Relaxed structures: In3GaSe4

In In3GaSe4, every Se atom was replaced by S or Te. Each began in the structure of In3GaSe4, and the atoms and the lattice relaxed within its symmetry.

In3GaTe4 (P3m1), held on the lattice of In3GaSe4, relaxed in PBE+D3(BJ) (VASP):
{"group": "P3m1", "cell": {"a": 3.967, "c": 32.918}, "sites": [["Ga", "1a", 0, 0, 0.2057], ["Ga", "1b", "1/3", "2/3", 0.9623], ["In", "1a", 0, 0, 0.2824], ["In", "1a", 0, 0, 0.7129], ["In", "1a", 0, 0, 0.7942], ["In", "1b", "1/3", "2/3", 0.039], ["In", "1b", "1/3", "2/3", 0.457], ["In", "1b", "1/3", "2/3", 0.5383], ["Te", "1b", "1/3", "2/3", 0.1672], ["Te", "1b", "1/3", "2/3", 0.329], ["Te", "1b", "1/3", "2/3", 0.6664], ["Te", "1b", "1/3", "2/3", 0.8408], ["Te", "1c", "2/3", "1/3", 0.0859], ["Te", "1c", "2/3", "1/3", 0.41], ["Te", "1c", "2/3", "1/3", 0.5854], ["Te", "1c", "2/3", "1/3", 0.9233]]}
